Relaxed structures: Hf3V2S10

Sheets with different numbers of layers were taken from layered Hf3V2S10, stacked as in the bulk. Each sheet stands free in vacuum, and its atoms and in-plane lattice relaxed.

Hf3V2S10 (C2/m), spin-polarized, relaxed in rVV10:
{"group": "C2/m", "cell": {"a": 21.904, "b": 3.534, "c": 8.345, "beta": 103.51}, "sites": [["Hf", "2d", 0, 0.5, 0.5], ["Hf", "4i", 0.1059, 0, 0.2908], ["S", "4i", 0.0139, 0, 0.7246], ["S", "4i", 0.0919, 0.5, 0.0705], ["S", "4i", 0.1191, 0.5, 0.5193], ["S", "4i", 0.1851, 0, 0.8867], ["S", "4i", 0.2225, 0, 0.3018], ["V", "4i", 0.2084, 0.5, 0.0931]]}

A sheet of Hf3V2S10 (C2/m), 1 layer, spin-polarized, relaxed in r2SCAN+D3(BJ):
15
Lattice="15.197 -0.001 0 -0.4033 3.479 0 0 0 16.0028" pbc="T T F"
S 1.888 0.219 6.527
S 13.716 1.59 6.539
S 8.158 0.946 6.621
S 4.819 2.322 6.555
S 10.735 3.007 6.593
Hf 6.093 0.706 8.034
V 11.736 1.361 8.026
Hf 2.735 2.08 8.001
V 8.931 2.798 7.977
Hf 14.573 3.452 7.969
S 9.932 1.152 9.41
S 0.65 1.838 9.448
S 12.509 3.213 9.382
S 3.985 0.462 9.476
S 6.951 2.569 9.464

A sheet of Hf3V2S10 (C2/m), 1 layer, spin-polarized, relaxed in rVV10:
15
Lattice="15.3321 0.0012 0 -0.4064 3.5055 0 0 0 16.0028" pbc="T T F"
S 1.901 0.22 6.508
S 13.831 1.604 6.521
S 4.864 2.34 6.534
S 8.231 0.954 6.595
S 10.825 3.031 6.573
Hf 6.151 0.713 8.033
V 11.845 1.373 8.03
Hf 2.759 2.096 8.001
V 9.006 2.821 7.972
Hf 14.701 3.481 7.97
S 10.026 1.162 9.43
S 12.62 3.239 9.408
S 4.024 0.467 9.494
S 0.655 1.852 9.468
S 7.02 2.59 9.481

A sheet of Hf3V2S10 (C2/m), 2 layers, spin-polarized, relaxed in r2SCAN+D3(BJ):
30
Lattice="15.171 -0.0092 0 -0.4045 3.4893 0 0 0 21.8332" pbc="T T F"
S 1.846 0.214 6.467
S 4.818 2.327 6.489
S 13.635 1.581 6.569
S 8.178 0.948 6.672
S 10.688 3.007 6.72
Hf 2.699 2.081 7.919
Hf 6.054 0.702 7.973
Hf 14.515 3.451 7.952
V 8.845 2.794 8.081
V 11.686 1.355 8.16
S 3.952 0.458 9.394
S 0.669 1.846 9.406
S 9.883 1.146 9.505
S 6.865 2.564 9.454
S 12.52 3.22 9.457
S 1.843 0.214 12.328
S 7.773 0.901 12.439
S 13.971 1.62 12.376
S 4.456 2.285 12.379
S 10.652 3.003 12.427
V 0.04 0.005 13.673
V 2.476 2.055 13.752
Hf 5.671 0.657 13.86
Hf 11.976 1.389 13.882
Hf 8.622 2.768 13.915
S 0.632 1.841 15.113
S 3.547 0.411 15.161
S 6.502 2.522 15.344
S 12.857 3.259 15.265
S 9.879 1.145 15.367

A sheet of Hf3V2S10 (C2/m), 2 layers, spin-polarized, relaxed in rVV10:
30
Lattice="15.3299 -0.0002 0 -0.4067 3.5079 0 0 0 21.8332" pbc="T T F"
S 1.848 0.214 6.444
S 13.767 1.596 6.547
S 4.862 2.341 6.474
S 8.258 0.957 6.639
S 10.8 3.03 6.681
Hf 2.739 2.095 7.91
Hf 6.133 0.711 7.984
Hf 14.671 3.478 7.95
V 11.81 1.369 8.146
V 8.974 2.818 8.078
S 3.981 0.462 9.413
S 0.669 1.855 9.427
S 9.991 1.158 9.531
S 6.941 2.582 9.479
S 12.642 3.243 9.471
S 1.858 0.215 12.302
S 7.868 0.912 12.42
S 14.13 1.638 12.362
S 4.502 2.299 12.354
S 10.774 3.027 12.406
V 0.039 0.005 13.688
Hf 5.716 0.663 13.849
V 2.469 2.064 13.756
Hf 12.101 1.403 13.883
Hf 8.703 2.787 13.923
S 3.591 0.416 15.194
S 0.642 1.852 15.152
S 13.005 3.285 15.286
S 10.001 1.159 15.39
S 6.58 2.54 15.36
